Relaxed structures: Na5CuAs2

In Na5CuAs2, a fraction x of the Cu atoms was replaced by Li. Every composition used one cell of 16 atoms with 2 of these sites, and the atoms and the lattice relaxed.

Na5CuAs2 (C2/m), relaxed in PBEsol (Quantum ESPRESSO):
{"group": "C2/m", "cell": {"a": 8.693, "b": 5.021, "c": 8.682, "beta": 109.49}, "sites": [["As", "4i", 0.0932, 0.5, 0.7791], ["Cu", "2d", 0, 0.5, 0.5], ["Na", "2a", 0, 0, 0], ["Na", "4i", 0.1275, 0, 0.3825], ["Na", "4i", 0.2194, 0.5, 0.1584]]}

Na5LiAs2 (C2/m), relaxed in PBEsol (Quantum ESPRESSO):
{"group": "C2/m", "cell": {"a": 8.7, "b": 5.025, "c": 9.103, "beta": 108.6}, "sites": [["As", "4i", 0.0937, 0.5, 0.7811], ["Li", "2d", 0, 0.5, 0.5], ["Na", "2a", 0, 0, 0], ["Na", "4i", 0.1173, 0, 0.352], ["Na", "4i", 0.2161, 0.5, 0.1483]]}
